Relaxed structures: BaSrZr2O6

In BaSrZr2O6, every Sr atom was replaced by Ca or Pb. Each began in the structure of BaSrZr2O6, and the atoms and the lattice relaxed within its symmetry.

BaCaZr2O6 (Amm2), held on the lattice of BaSrZr2O6, relaxed in PBEsol (Quantum ESPRESSO):
{"group": "Amm2", "cell": {"a": 8.307, "b": 5.876, "c": 5.895}, "sites": [["Ba", "2b", 0.5, 0, 0.9945], ["Ca", "2a", 0, 0, 0.9215], ["O", "2a", 0, 0, 0.5344], ["O", "2b", 0.5, 0, 0.5116], ["O", "8f", 0.2416, 0.2363, 0.775], ["Zr", "4c", 0.246, 0, 0.4979]]}
